Computed properties of Ag2CuAl (P4/mmm)

The starting structure is that of Pt2CuAl (P4/mmm), with Pt replaced by Ag.

PBEsol: plane-wave DFT (VASP), gave the structure
MACE-MPA-0: machine-learned potential, relaxed for itself

Computing times, on virtual CPUs of a shared server
Method | k-points | One run
PBEsol (VASP) | 9×9×10 | 51 s on 1 CPU
rSCAN (VASP) | 9×9×10 | 2.5 min on 2 CPUs
MACE-MPA-0 | n/a | under 1 s on 1 CPU
One run is the wall time to compute the 4-atom cell from scratch, at fixed geometry with those k-points, plus any analysis of its bands, orbitals and charges, which differs between methods.

A machine-learned potential finds that this structure, once disturbed, distorts and gains at least 12 meV per atom. The density of states is a broadened average over interpolated bands, and can be 20% or more from the value at the Fermi level itself. The Fermi velocity is from interpolated bands, which at times puts it 10 to 20% too low. The k-mesh alone can make changes of about 3% in the density of states, so its trend here is hardly resolved.

The crystal is tetragonal, P4/mmm (No. 123), with a = 3.997 Å, c = 3.716 Å. Its sites are Al 1a (0, 0, 0); Cu 1c (1/2, 1/2, 0); Ag 2e (0, 1/2, 1/2).

Formation energy (eV/atom): PBEsol gives −0.067, MACE-MPA-0 gives −0.027
Volume per atom (Å³): PBEsol gives 14.84, MACE-MPA-0 gives 15.57
Bulk modulus (GPa): MACE-MPA-0 gives 101
Density of states at E_F (states/eV per atom): PBEsol gives 0.29
Highest phonon at Γ (cm⁻¹): PBEsol gives 258, MACE-MPA-0 gives 232
Mean Fermi velocity (10⁵ m/s): PBEsol gives 11.0

It has no band gap in PBEsol.

At 0 K, PBEsol finds no imaginary vibration at the zone centre, though MACE-MPA-0 finds a vibration that is very soft or unstable.